Relaxed structures: BiSbS3

In BiSbS3, every Bi atom was replaced by Sc, Ga or In. Each began in the structure of BiSbS3, and the atoms and the lattice relaxed within its symmetry.

ScSbS3 (C2/m), relaxed in PBE+D3(BJ) (VASP):
{"group": "C2/m", "cell": {"a": 13.178, "b": 3.579, "c": 8.83, "beta": 91.71}, "sites": [["S", "4i", 0.0718, 0.5, 0.3457], ["S", "4i", 0.1508, 0.5, 0.9903], ["S", "4i", 0.1858, 0, 0.655], ["Sb", "4i", 0.0359, 0, 0.8131], ["Sc", "4i", 0.2041, 0, 0.2046]]}

InSbS3 (C2/m), held on the lattice of BiSbS3, relaxed in PBE+D3(BJ) (VASP):
{"group": "C2/m", "cell": {"a": 14.215, "b": 3.842, "c": 8.825, "beta": 93.63}, "sites": [["In", "4i", 0.2411, 0, 0.1764], ["S", "4i", 0.0432, 0.5, 0.3515], ["S", "4i", 0.1406, 0.5, 0.0299], ["S", "4i", 0.1846, 0, 0.6547], ["Sb", "4i", 0.0321, 0, 0.7969]]}
